Computed properties of RuCoNi2Si8 (P4mm)

The starting structure is that of CoSi2 (Fm-3m), with 1/2 of the Co replaced by Ni and 1/4 of the Co replaced by Ru in one ordered arrangement.

How was it computed?
Structure relaxed by PBEsol in the program VASP. Relaxed separately: the machine-learned potential PET-OMat-S.

Computing times, on virtual CPUs of a shared server
Method | k-points | One run
PBEsol (VASP) | 8×8×3 | 2.9 min on 1 CPU
r2SCAN (VASP) | 8×8×3 | 10 min on 2 CPUs
PET-OMat-S | n/a | under 1 s on 1 CPU
One run is the wall time to compute the 12-atom cell from scratch, at fixed geometry with those k-points, plus any analysis of its bands, orbitals and charges, which differs between methods.

A machine-learned potential finds that this structure, once disturbed, distorts and gains at least 15 meV per atom. The density of states is a broadened average over interpolated bands, and can be 20% or more from the value at the Fermi level itself. The properties listed below are for a state with no moment on Co or Ni.

Where are the atoms?
The crystal is tetragonal, P4mm (No. 99), with a = 3.799 Å, c = 11.027 Å. Its sites are Si 2c (0, 1/2, 0.3853), 2c (0, 1/2, 0.1107), 2c (0, 1/2, 0.6295), 2c (0, 1/2, 0.8740); Co 1a (0, 0, 0.9880); Ni 1a (0, 0, 0.5121), 1b (1/2, 1/2, 0.7487); Ru 1b (1/2, 1/2, 0.2524).

What is known of its stability?
At 0 K, PET-OMat-S finds it unstable, with imaginary vibration in a supercell of 48 atoms (down to 114i cm⁻¹).

What does the calculation predict?
Property | PBEsol | PET-OMat-S
Formation energy (eV/atom) | −0.484 | −0.378
Volume per atom (Å³) | 13.26 | 13.64
Bulk modulus (GPa) | n/a | 151
Density of states within 0.4 eV of E_F (states/eV per atom) | 0.29 | n/a

It has no band gap in PBEsol. The tight-binding model GFN1-xTB has no result, as it relaxes the parent to another structure.